Relaxed structures: La2MnIr3P4

In La2MnIr3P4, one Mn atom in 4 was replaced by Ti or Mo. All runs used one cell of 40 atoms, in which the atoms and the lattice relaxed.

Ti substituting for Mn in La2MnIr3P4 (P-4m2), 1 in 4, spin-polarized, relaxed in r2SCAN (doubtful: the result may have an error that comes from the set-up or the analysis):
{"group": "I-4m2", "cell": {"a": 8.45, "c": 19.437}, "sites": [["Ir", "8g", 0.2499, 0.2499, 0], ["Ir", "8i", 0, 0.2497, 0.6954], ["Ir", "8i", 0, 0.25, 0.1962], ["La", "8i", 0, 0.2496, 0.3708], ["La", "8i", 0, 0.2507, 0.8688], ["Mn", "2b", 0, 0, 0.5], ["Mn", "4f", 0, 0.5, 0.5006], ["P", "2c", 0, 0.5, 0.25], ["P", "2d", 0, 0.5, 0.75], ["P", "4e", 0, 0, 0.2505], ["P", "8h", 0.2498, 0.2502, 0.75], ["P", "8i", 0, 0.249, 0.0687], ["P", "8i", 0, 0.2502, 0.5681], ["Ti", "2a", 0, 0, 0]]}

Ti substituting for Mn in La2MnIr3P4 (P-4m2), 1 in 4, spin-polarized, relaxed in PBEsol (doubtful: the result may have an error that comes from the set-up or the analysis):
{"group": "I-4m2", "cell": {"a": 8.352, "c": 19.179}, "sites": [["Ir", "8g", 0.249, 0.249, 0.5], ["Ir", "8i", 0, 0.25, 0.1947], ["Ir", "8i", 0, 0.2501, 0.6934], ["La", "8i", 0, 0.2487, 0.3715], ["La", "8i", 0, 0.2506, 0.8696], ["Mn", "2b", 0, 0, 0.5], ["Mn", "4f", 0, 0.5, 0.5006], ["P", "2c", 0, 0.5, 0.25], ["P", "2d", 0, 0.5, 0.75], ["P", "4e", 0, 0, 0.2508], ["P", "8h", 0.2495, 0.2505, 0.75], ["P", "8i", 0, 0.249, 0.5661], ["P", "8i", 0, 0.2558, 0.0674], ["Ti", "2a", 0, 0, 0]]}

Ti substituting for Mn in La2MnIr3P4 (P-4m2), 1 in 4, spin-polarized, relaxed in HSE06 (doubtful: the result may have an error that comes from the set-up or the analysis):
{"group": "I-4m2", "cell": {"a": 8.421, "c": 19.449}, "sites": [["Ir", "8g", 0.245, 0.245, 0], ["Ir", "8i", 0, 0.2495, 0.6958], ["Ir", "8i", 0, 0.2499, 0.1967], ["La", "8i", 0, 0.2497, 0.37], ["La", "8i", 0, 0.2503, 0.868], ["Mn", "2b", 0, 0, 0.5], ["Mn", "4f", 0, 0.5, 0.5004], ["P", "2c", 0, 0.5, 0.25], ["P", "2d", 0, 0.5, 0.75], ["P", "4e", 0, 0, 0.2505], ["P", "8h", 0.2498, 0.2502, 0.75], ["P", "8i", 0, 0.2459, 0.0703], ["P", "8i", 0, 0.2497, 0.5692], ["Ti", "2a", 0, 0, 0]]}

Mo substituting for Mn in La2MnIr3P4 (P-4m2), 1 in 4, spin-polarized, relaxed in r2SCAN (doubtful: the result may have an error that comes from the set-up or the analysis):
{"group": "I-4m2", "cell": {"a": 8.459, "c": 19.358}, "sites": [["Ir", "8g", 0.2479, 0.2479, 0.5], ["Ir", "8i", 0, 0.2487, 0.6963], ["Ir", "8i", 0, 0.2504, 0.1949], ["La", "8i", 0, 0.2498, 0.37], ["La", "8i", 0, 0.2528, 0.8692], ["Mn", "2b", 0, 0, 0.5], ["Mn", "4f", 0, 0.5, 0.5009], ["Mo", "2a", 0, 0, 0], ["P", "2c", 0, 0.5, 0.25], ["P", "2d", 0, 0.5, 0.75], ["P", "4e", 0, 0, 0.2484], ["P", "8h", 0.249, 0.251, 0.25], ["P", "8i", 0, 0.2433, 0.0669], ["P", "8i", 0, 0.2505, 0.5688]]}

Mo substituting for Mn in La2MnIr3P4 (P-4m2), 1 in 4, spin-polarized, relaxed in PBEsol (doubtful: the result may have an error that comes from the set-up or the analysis):
{"group": "I-4m2", "cell": {"a": 8.347, "c": 18.983}, "sites": [["Ir", "8g", 0.2467, 0.2467, 0.5], ["Ir", "8i", 0, 0.2501, 0.6932], ["Ir", "8i", 0, 0.2509, 0.1928], ["La", "8i", 0, 0.2483, 0.3714], ["La", "8i", 0, 0.2506, 0.8707], ["Mn", "2b", 0, 0, 0.5], ["Mn", "4f", 0, 0.5, 0.5007], ["Mo", "2a", 0, 0, 0], ["P", "2c", 0, 0.5, 0.25], ["P", "2d", 0, 0.5, 0.75], ["P", "4e", 0, 0, 0.2494], ["P", "8h", 0.2497, 0.2503, 0.25], ["P", "8i", 0, 0.2587, 0.5639], ["P", "8i", 0, 0.2593, 0.0628]]}

Mo substituting for Mn in La2MnIr3P4 (P-4m2), 1 in 4, spin-polarized, relaxed in HSE06 (doubtful: the result may have an error that comes from the set-up or the analysis):
{"group": "I-4m2", "cell": {"a": 8.436, "c": 19.339}, "sites": [["Ir", "8g", 0.2499, 0.2499, 0.5], ["Ir", "8i", 0, 0.2487, 0.697], ["Ir", "8i", 0, 0.2507, 0.1951], ["La", "8i", 0, 0.2485, 0.3687], ["La", "8i", 0, 0.2529, 0.8686], ["Mn", "2b", 0, 0, 0.5], ["Mn", "4f", 0, 0.5, 0.5006], ["Mo", "2a", 0, 0, 0], ["P", "2c", 0, 0.5, 0.25], ["P", "2d", 0, 0.5, 0.75], ["P", "4e", 0, 0, 0.2479], ["P", "8h", 0.2487, 0.2514, 0.25], ["P", "8i", 0, 0.238, 0.0676], ["P", "8i", 0, 0.2503, 0.5703]]}
